Crystal record: Lu4S2TeSeH4 (C2/m)

Lu4S2TeSeH4 was modelled from La2STeH2 (P-3m1) by replacing 50% of the Te by Se in an ordered pattern, then replacing La by Lu.

How was it computed?
We optimised the atoms and lattice with plane-wave r2SCAN in our DFT code, keeping the symmetry. We then ran the hybrid HSE06 (our DFT code) on the result. For comparison we relaxed it with PBEsol (our DFT code).

Computing times, on virtual CPUs of a shared AMD EPYC server
Method | k-points | One run
r2SCAN (our DFT code) | 6×4×6 | 92 s on 1 CPU
PBEsol (our DFT code) | 6×4×6 | 66 s on 1 CPU
SCAN (VASP) | 6×4×6 | not given
HSE06 (our DFT code) | 3×2×3 | 56 s on 1 CPU
DD-r2SCANH (VASP) | 3×2×3 | not given
One run is the wall time to compute the 12-atom cell from scratch, at fixed geometry with those k-points, plus any analysis of its bands, orbitals and charges, which differs between methods. One run of DD-r2SCANH (VASP) leaves out the run for its permittivity.

Spin-orbit coupling is left out of the properties listed below, though the crystal holds Te. The formation energy's elemental references include the S8 molecule.

Where are the atoms?
The crystal is monoclinic (C2/m). Its primitive cell in extended XYZ format, in Å:
12
Lattice="0.8576 -3.6295 0 -2.5741 -0.6083 -5.9083 7.718 3.7398 -0.2111" pbc="T T T"
H 5.938 -0.513 -1.348
H 4.22 0.997 -4.312
H 0.064 0.015 -4.771
H 1.782 -1.495 -1.807
S 3.429 0.81 -1.572
S 2.573 -1.308 -4.548
Se 0 0 0
Te -0.858 -2.119 -2.954
Lu 0.072 -1.899 -5.787
Lu 1.012 0.239 -2.805
Lu 5.929 1.401 -0.332
Lu 4.99 -0.737 -3.314

What does the calculation predict?
Property | r2SCAN | HSE06 | PBEsol
Band gap (eV) | 2.25 | 2.68 | 1.62
Formation energy (eV/atom) | −1.492 | n/a | −1.368
Volume per atom (Å³) | 15.54 | n/a | 14.97
Mean static permittivity | 17.2 | n/a | 16.9
Bulk modulus (GPa) | n/a | n/a | 94
Harmonic-mean hole mass (m_e) | 0.24 | n/a | 0.19

In r2SCAN the conduction edge is mainly Lu d.

What is known of its stability?
At 0 K, r2SCAN finds no imaginary vibration at the zone centre, though the machine-learned potential PET-OMAD-S finds it unstable, with imaginary vibration in a supercell of 48 atoms (down to 31i cm⁻¹).